MgAgP (Pnma)

This crystal was derived from MgCuP (Pnma) by replacing Cu by Ag.

Method
We optimised the atoms and lattice with plane-wave PBE in VASP, keeping the symmetry. For comparison we relaxed it with the machine-learned potential MACE-MPA-0.

Computing times, on virtual CPUs of a shared server
Method | k-points | One run
PBE (VASP) | 5×8×4 | 5.7 min on 1 CPU
MACE-MPA-0 | n/a | under 1 s on 1 CPU
One run is the wall time to compute the 12-atom cell from scratch, at fixed geometry with those k-points, plus any analysis of its bands, orbitals and charges, which differs between methods.

The formation energy's elemental references include orthorhombic P.

Properties
Property | PBE | MACE-MPA-0
Formation energy (eV/atom) | −0.306 | −0.281
Volume per atom (Å³) | 17.72 | 17.74
Bulk modulus (GPa) | 78 | 77
Shear modulus (GPa) | 17 | 18
Debye temperature from elasticity (K) | 238 | 243
Highest TO phonon at Γ (cm⁻¹) | 302 | 279

It has no band gap in PBE.

Stability
At 0 K, PBE finds it unstable, with imaginary vibration at the zone centre (down to 28i cm⁻¹).

Structure
The crystal is orthorhombic (Pnma). Its primitive cell in extended XYZ format, in Å:
12
Lattice="0 0 -6.8428 0 3.9903 0 7.7878 0 0" pbc="T T T"
Mg 5.244 2.993 -6.566
Mg 2.544 0.998 -0.277
Mg 6.437 2.993 -3.144
Mg 1.35 0.998 -3.698
P 2.917 2.993 -5.27
P 6.811 0.998 -4.994
P 4.871 0.998 -1.573
P 0.977 2.993 -1.849
Ag 4.369 0.998 -4.331
Ag 7.313 0.998 -0.909
Ag 0.475 2.993 -5.933
Ag 3.419 2.993 -2.512